Relaxed structures: Li2Y

One point defect at a time was put into Li2Y: Li vacancy; Li-on-Y antisite; O interstitial. The perfect cell has 24 atoms. Its lattice was held, and the atoms relaxed.

A neutral Li vacancy in Li2Y (Fd-3m), 24-atom cell, relaxed in LDA (VASP):
{"group": "R-3m", "cell": {"a": 11.389, "c": 13.949}, "sites": [["Li", "9e", 0, 0.5, 0], ["Li", "18g", 0, 0.2502, 0.5], ["Li", "18h", 0.0817, 0.1635, 0.1602], ["Y", "6c", 0, 0, 0.3726], ["Y", "18h", 0.0039, 0.502, 0.3764]]}

A neutral Li-on-Y antisite in Li2Y (Fd-3m), 24-atom cell, relaxed in LDA (VASP):
{"group": "P-43m", "cell": {"a": 8.053}, "sites": [["Li", "1b", 0.5, 0.5, 0.5], ["Li", "4e", 0.1257, 0.1257, 0.8743], ["Li", "12i", 0.1278, 0.3762, 0.6238], ["Y", "3d", 0, 0, 0.5], ["Y", "4e", 0.2439, 0.2439, 0.2439]]}

A neutral O interstitial in Li2Y (Fd-3m), 24-atom cell, relaxed in LDA (VASP):
25
Lattice="8.0533 0 0 0 -8.0533 0 0 0 -8.0533" pbc="T T T"
Y 8.018 -8.039 -8.039
Li 5.019 -7.086 -7.086
Li 7.025 -5.047 -7.06
Li 1.007 -2.998 -6.994
Li 3.032 -1.076 -7.006
Y 2.113 -6.065 -6.065
Y 5.989 -2.023 -6.079
Li 5.085 -5.076 -5.076
Li 7.025 -7.06 -5.047
Li 2.926 -3.163 -4.996
Li 1.009 -0.944 -4.975
O 1.84 -4.611 -4.611
Y 8.035 -3.965 -3.965
Y 4.098 -0.145 -4.014
Li 2.926 -4.996 -3.163
Li 1.007 -6.994 -2.998
Li 5.022 -3.03 -3.03
Li 7.069 -0.977 -2.999
Y 5.989 -6.079 -2.023
Y 2.045 -1.875 -1.875
Li 3.032 -7.006 -1.076
Li 7.069 -2.999 -0.977
Li 5.052 -1.009 -1.009
Li 1.009 -4.975 -0.944
Y 4.098 -4.014 -0.145
